Crystal record: Ti8Mg3Cd (C2/m)

Ti8Mg3Cd was derived from Ti2Zn (I4/mmm) by replacing Zn by Mg, then replacing 25% of the Mg by Cd in an ordered pattern.

How was it computed?
The DFT code relaxed the cell in PBEsol, with the DFT code's soft PAW datasets, plane waves to 420 eV, Gaussian smearing of 0.1 eV. A copy was also relaxed with the hybrid HSE06 and the machine-learned potential PET-MAD-S 1.6.

Computing times, on virtual CPUs of a shared AMD EPYC server
Method | k-points | One run
PBEsol | 5×5×4 | 53 s on 1 CPU
r2SCAN | 5×5×4 | 60 s on 1 CPU
HSE06 | 5×5×4 | 76 s on 4 CPUs
PET-MAD-S 1.6 | n/a | 1.2 s on 1 CPU
One run is the wall time to compute the 12-atom cell from scratch, at fixed geometry with those k-points, plus any analysis of its bands, orbitals and charges, which differs between methods.

HSE06 tends to make a metal's bands too wide and its moments too large, so a GGA is often nearer to measurement. The density of states is a broadened average over interpolated bands, and can be 20% or more from the value at the Fermi level itself. A review of the runs doubts the density of states, as the average over energy may be far from the value at the Fermi level itself, and can even change the other way.

Where are the atoms?
The crystal is monoclinic (C2/m). Its primitive cell in extended XYZ format, in Å:
12
Lattice="0.0315 -5.6176 0.0006 5.6176 -0.0315 -0.0006 -1.3972 -1.3972 6.869" pbc="T T T"
Ti 2.826 -2.823 4.403
Ti 0.015 -2.808 4.402
Ti 2.841 -5.634 4.402
Ti 0.03 -5.619 4.41
Ti 4.237 -4.238 2.467
Ti 1.426 -4.223 2.466
Ti 4.222 -1.427 2.459
Ti 1.411 -1.412 2.467
Cd 0 0 0
Mg 2.809 -0.016 0
Mg 0.016 -2.809 0
Mg 2.825 -2.825 0

What is known of its stability?
At 0 K, PBEsol finds no imaginary vibration at the zone centre. Its PBEsol energy of mixing from Ti2Mg and Ti2Cd in the I4/mmm structure is −11 meV/atom.

What does the calculation predict?
Property | Method and value
Formation energy (eV/atom) | PBEsol gives −0.013, HSE06 gives −0.021, PET-MAD-S 1.6 gives −0.007
Volume per atom (Å³) | PBEsol gives 18.06, HSE06 gives 18.55, PET-MAD-S 1.6 gives 18.61
Bulk modulus (GPa) | PBEsol gives 82, PET-MAD-S 1.6 gives 79
Density of states within 0.4 eV of E_F (states/eV per atom) | PBEsol gives 0.75, HSE06 gives 0.44

It has no band gap in PBEsol, and the states at the Fermi level are mainly Ti d. It has none in HSE06 either.